Tetragonal Bi4Sb from first principles

The starting structure is that of Bi (Im-3m), with 1/5 of the Bi replaced by Sb in one ordered arrangement.

PBE: plane-wave DFT (VASP), gave the structure
PET-OMAD-S: machine-learned potential, relaxed for itself

Computing times, on virtual CPUs of a shared server
Method | k-points | One run
PBE (VASP) | 9×9×9 | 2.7 min on 1 CPU
r2SCAN (VASP) | 9×9×9 | 3.4 min on 1 CPU
PET-OMAD-S | n/a | under 1 s on 1 CPU
One run is the wall time to compute the 5-atom cell from scratch, at fixed geometry with those k-points, plus any analysis of its bands, orbitals and charges, which differs between methods.

A machine-learned potential finds that this structure, once disturbed, distorts and gains at least 153 meV per atom. The density of states is a broadened average over interpolated bands, and can be 20% or more from the value at the Fermi level itself.

Tetragonal, I4/mmm (No. 139), with a = 3.939 Å, c = 19.835 Å
Sb 2a (0, 0, 0)
Bi 4e (0, 0, 0.2020), 4e (0, 0, 0.4066)

At 0 K, local-orbital PBE+D3 in the program CP2K finds no imaginary vibration at the zone centre, though PET-OMAD-S finds it unstable, with imaginary vibration in a supercell of 80 atoms (down to 39i cm⁻¹). In PBE it is unstable against its elements.

Property | PBE | PET-OMAD-S
Formation energy (eV/atom) | 0.152 | 0.095
Volume per atom (Å³) | 30.77 | 29.14
Bulk modulus (GPa) | n/a | 59
Density of states at E_F (states/eV per atom) | 0.65 | n/a
Highest phonon at Γ (cm⁻¹) | n/a | 75

It has no band gap in PBE, and the states at the Fermi level are mainly Bi p.

A sample of this composition has been made, with a cell that fits R-3m (Malik et al., 2012).